Tetragonal SrCaRuSnO6 from first principles

This crystal was derived from Ba2TiSnO6 (P4mm; itself made from BaTiO3 by substitution) by making a 1 + 1 superlattice of Ba and Sr (001) planes, then replacing Ba by Ca, then replacing Ti by Ru.

How was it computed?
VASP relaxed the cell in PBEsol, with PBE PAW potentials (O, Ca_sv, Sr_sv, Ru_pv, Sn_d), a 520 eV cutoff, Gaussian smearing of 0.1 eV. A copy was also relaxed with the machine-learned potential SevenNet-0.

Computing times, on virtual CPUs of a shared server
Method | k-points | One run
PBEsol (VASP) | 8×8×4 | 3.1 min on 4 CPUs
SevenNet-0 | n/a | under 1 s on 1 CPU
One run is the wall time to compute the 10-atom cell from scratch, at fixed geometry with those k-points, plus any analysis of its bands, orbitals and charges, which differs between methods.

A machine-learned potential finds that this structure, once disturbed, distorts and gains at least 93 meV per atom. The last PBEsol run on this cell left a force of 0.08 eV/Å, so it isn't at rest in the electronic state that this run found. The density of states is a broadened average over interpolated bands, and can be 20% or more from the value at the Fermi level itself. PBEsol often misses the gap of magnetic compounds like this one. Bulk SrCaRuSnO6 was computed with parallel spins. At its relaxed geometry under PBEsol, one antiparallel start ends about 25 meV per magnetic atom lower, so the moment, gap and stability given are not the ground state's.

What does the calculation predict?
Property | PBEsol | SevenNet-0
Formation energy (eV/atom) | −2.019 | −1.943
Spin moment per atom (μB) | 0.10 | n/a
Volume per atom (Å³) | 12.60 | 13.37
Density of states at E_F (states/eV per atom) | 0.39 | n/a

It has no band gap in PBEsol, and the states at the Fermi level are mainly Ru d and O p. In GPAW, PBEsol converged to another spin state.

What is known of its stability?
At 0 K, SevenNet-0 finds it unstable, with imaginary vibration at the zone centre (down to 53i cm⁻¹).

Where are the atoms?
The crystal is tetragonal (P4mm). Its primitive cell in extended XYZ format, in Å:
10
Lattice="3.9363 0 0 0 3.9363 0 0 0 8.1313" pbc="T T T"
O 0 1.968 0.421
O 1.968 0 0.421
O 0 0 2.391
O 0 1.968 4.447
O 1.968 0 4.447
O 0 0 6.359
Ru 0 0 4.351
Sn 0 0 0.249
Sr 1.968 1.968 2.254
Ca 1.968 1.968 6.047